Relaxed structures: Zn5NiSe8

In Zn5NiSe8, a fraction x of the Zn atoms was replaced by Cu. Every composition used one cell of 14 atoms with 5 of these sites, and the atoms and the lattice relaxed.

Zn4CuNiSe8 (F-43m), relaxed in PBEsol (VASP):
{"group": "F-43m", "cell": {"a": 10.359}, "sites": [["Cu", "4c", 0.25, 0.25, 0.25], ["Ni", "4a", 0, 0, 0], ["Se", "16e", 0.1209, 0.1209, 0.3791], ["Se", "16e", 0.1265, 0.1265, 0.8735], ["Zn", "16e", 0.1244, 0.1244, 0.6244]]}

Zn2Cu3NiSe8 (Imm2), relaxed in PBEsol (VASP):
{"group": "Imm2", "cell": {"a": 7.189, "b": 7.29, "c": 10.2}, "sites": [["Cu", "2b", 0, 0.5, 0.746], ["Cu", "4d", 0, 0.2479, 0.3752], ["Ni", "2a", 0, 0, 0.0007], ["Se", "4c", 0.2353, 0, 0.3755], ["Se", "4c", 0.2374, 0.5, 0.3779], ["Se", "4d", 0, 0.2419, 0.6143], ["Se", "4d", 0, 0.2512, 0.134], ["Zn", "4c", 0.2495, 0.5, 0.1248]]}

ZnCu4NiSe8 (R3m), relaxed in PBEsol (VASP):
{"group": "R3m", "cell": {"a": 7.223, "c": 17.411}, "sites": [["Cu", "3a", 0, 0, 0.7523], ["Cu", "9b", 0.1673, 0.3346, 0.2084], ["Ni", "3a", 0, 0, 0.9996], ["Se", "3a", 0, 0, 0.1291], ["Se", "3a", 0, 0, 0.6195], ["Se", "9b", 0.0153, 0.5077, 0.1303], ["Se", "9b", 0.1704, 0.3408, 0.953], ["Zn", "3a", 0, 0, 0.3744]]}

Cu5NiSe8 (F-43m), relaxed in PBEsol (VASP):
{"group": "F-43m", "cell": {"a": 10.097}, "sites": [["Cu", "4c", 0.25, 0.25, 0.25], ["Cu", "16e", 0.125, 0.125, 0.625], ["Ni", "4a", 0, 0, 0], ["Se", "16e", 0.1176, 0.1176, 0.3824], ["Se", "16e", 0.1301, 0.1301, 0.8699]]}
